Relaxed structures: InAl4Sb5

One point defect at a time was put into InAl4Sb5: Al vacancy (site 1 of 4); Al vacancy (site 3 of 4); Al vacancy (site 4 of 4). The perfect cell has 30 atoms. Its lattice was held, and the atoms relaxed.

A neutral Al vacancy (site 1 of 4) in InAl4Sb5 (Cm), 30-atom cell, relaxed in PBEsol (VASP):
29
Lattice="-6.6162 -3.8199 0 6.6162 -3.8199 0 2.2054 1.2733 18.0079" pbc="T T T"
Sb -4.187 -4.964 0.62
Sb -0.244 -4.96 0.598
Sb -2.212 -1.551 0.598
In -0.004 -5.094 3.411
In -2.208 -1.277 3.411
In 2.192 -1.281 3.428
Sb -4.407 -2.553 4.579
Sb -0.023 -2.56 4.595
Sb 4.407 -2.54 4.579
Al 2.198 -6.361 7.269
Al 4.412 -2.556 7.269
Al 0.007 -2.543 7.288
Sb -2.211 -3.823 8.159
Sb 2.211 -3.823 8.178
Sb 6.616 -3.813 8.178
Al -2.209 -3.822 10.873
Al 2.216 -3.823 10.888
Al 6.619 -3.81 10.888
Sb 0 -5.071 11.771
Sb -2.186 -1.284 11.771
Sb 2.195 -1.279 11.768
Al 0.008 -5.017 14.491
Al -2.136 -1.304 14.491
Al 2.155 -1.302 14.482
Sb -4.403 -2.543 15.281
Sb 4.418 -2.542 15.281
Sb 0.015 -2.538 15.601
Al 4.407 -2.547 17.979
Al 2.203 1.27 17.979

A neutral Al vacancy (site 3 of 4) in InAl4Sb5 (Cm), 30-atom cell, spin-polarized, relaxed in PBEsol (VASP):
29
Lattice="-6.6162 -3.8199 0 6.6162 -3.8199 0 2.2054 1.2733 18.0079" pbc="T T T"
Sb -2.212 -1.277 0.732
Sb -0.002 -5.089 0.761
Sb 2.208 -1.277 0.761
In 0.003 -5.078 3.601
In -2.211 -1.276 3.575
In 2.22 -1.278 3.601
Sb -4.421 -2.553 4.721
Sb 4.434 -2.563 4.725
Sb -0.003 -2.518 4.725
Al -4.464 -2.577 7.425
Al 4.489 -2.579 7.436
Al 0.011 -2.463 7.436
Sb -2.196 -3.814 8.207
Sb 2.216 -3.815 8.207
Sb 0.017 0.01 8.555
Al -2.209 -3.823 10.912
Al 2.201 -3.822 10.912
Sb -0.008 -5.358 11.549
Sb 1.972 -1.148 11.549
Sb -1.996 -1.153 11.568
Al -0.005 -5.122 14.241
Al 2.178 -1.264 14.241
Al -2.195 -1.268 14.254
Sb -0.005 -2.562 15.162
Sb -4.412 -2.547 15.173
Sb 4.395 -2.543 15.162
Al -0.001 -2.558 17.859
Al -4.404 -2.543 17.874
Al 4.4 -2.541 17.859

A neutral Al vacancy (site 4 of 4) in InAl4Sb5 (Cm), 30-atom cell, spin-polarized, relaxed in PBEsol (VASP):
29
Lattice="-6.6162 -3.8199 0 6.6162 -3.8199 0 2.2054 1.2733 18.0079" pbc="T T T"
Sb 0.002 -5.067 0.781
Sb -2.182 -1.285 0.781
Sb 2.191 -1.282 0.793
In 0.003 -4.526 3.653
In -1.713 -1.555 3.653
In 1.714 -1.557 3.664
Sb 2.212 -6.357 4.388
Sb 4.422 -2.545 4.388
Sb -0.007 -2.551 6.656
Al 2.205 -6.364 7.04
Al 4.412 -2.548 7.04
Sb -2.243 -3.841 8.047
Sb 2.237 -3.835 8.041
Sb 6.619 -3.785 8.041
Al -2.199 -3.816 10.744
Al 2.184 -3.808 10.741
Al -0.001 -0.024 10.741
Sb -0.005 -5.106 11.606
Sb 4.397 -5.091 11.606
Sb 2.209 -1.271 11.632
Al -0.001 -5.097 14.309
Al 4.408 -5.092 14.309
Al 2.208 -1.272 14.345
Sb 2.204 -6.353 15.202
Sb -0.012 -2.553 15.192
Sb 4.422 -2.554 15.202
Al -4.404 -2.548 17.909
Al 0.003 -2.545 17.905
Al 4.413 -2.54 17.909
